Relaxed structures: SrZrO3

In SrZrO3, a fraction x of the Sr atoms was replaced by Ba. Every composition used one cell of 10 atoms with 2 of these sites, and the atoms and the lattice relaxed.

SrZrO3 (R-3), relaxed in vdW-DF3-opt1 (Quantum ESPRESSO):
{"group": "R-3", "cell": {"a": 5.67, "c": 15.876}, "sites": [["O", "18f", 0.017, 0.6116, 0.9252], ["Sr", "6c", 0, 0, 0.134], ["Zr", "6c", 0, 0, 0.3476]]}

SrZrO3 (R-3), relaxed in r2SCAN+D3(BJ) (our DFT code):
{"group": "R-3", "cell": {"a": 5.676, "c": 15.951}, "sites": [["O", "18f", 0.0164, 0.6112, 0.9257], ["Sr", "6c", 0, 0, 0.1342], ["Zr", "6c", 0, 0, 0.3473]]}

BaSrZr2O6 (R3), relaxed in PBEsol (our DFT code):
{"group": "R3", "cell": {"a": 5.695, "c": 16.336}, "sites": [["Ba", "3a", 0, 0, 0.8741], ["O", "9b", 0.0147, 0.579, 0.9249], ["O", "9b", 0.061, 0.3473, 0.4047], ["Sr", "3a", 0, 0, 0.1359], ["Zr", "3a", 0, 0, 0.3456], ["Zr", "3a", 0, 0, 0.6557]]}

BaSrZr2O6 (R3), relaxed in vdW-DF3-opt1 (Quantum ESPRESSO):
{"group": "R3", "cell": {"a": 5.71, "c": 16.328}, "sites": [["Ba", "3a", 0, 0, 0.8749], ["O", "9b", 0.0147, 0.5756, 0.9245], ["O", "9b", 0.0601, 0.3472, 0.4048], ["Sr", "3a", 0, 0, 0.136], ["Zr", "3a", 0, 0, 0.3459], ["Zr", "3a", 0, 0, 0.6555]]}

BaSrZr2O6 (R3), relaxed in r2SCAN+D3(BJ) (our DFT code):
{"group": "R3", "cell": {"a": 5.714, "c": 16.408}, "sites": [["Ba", "3a", 0, 0, 0.8744], ["O", "9b", 0.0142, 0.5773, 0.9251], ["O", "9b", 0.0599, 0.3466, 0.4043], ["Sr", "3a", 0, 0, 0.1362], ["Zr", "3a", 0, 0, 0.3456], ["Zr", "3a", 0, 0, 0.6557]]}

BaZrO3 (R-3), relaxed in vdW-DF3-opt1 (Quantum ESPRESSO):
{"group": "R-3", "cell": {"a": 5.753, "c": 16.877}, "sites": [["Ba", "6c", 0, 0, 0.1289], ["O", "18f", 0.0122, 0.426, 0.9279], ["Zr", "6c", 0, 0, 0.3433]]}

BaZrO3 (R-3), relaxed in r2SCAN+D3(BJ) (our DFT code):
{"group": "R-3", "cell": {"a": 5.755, "c": 16.964}, "sites": [["Ba", "6c", 0, 0, 0.1293], ["O", "18f", 0.0117, 0.4236, 0.9285], ["Zr", "6c", 0, 0, 0.343]]}
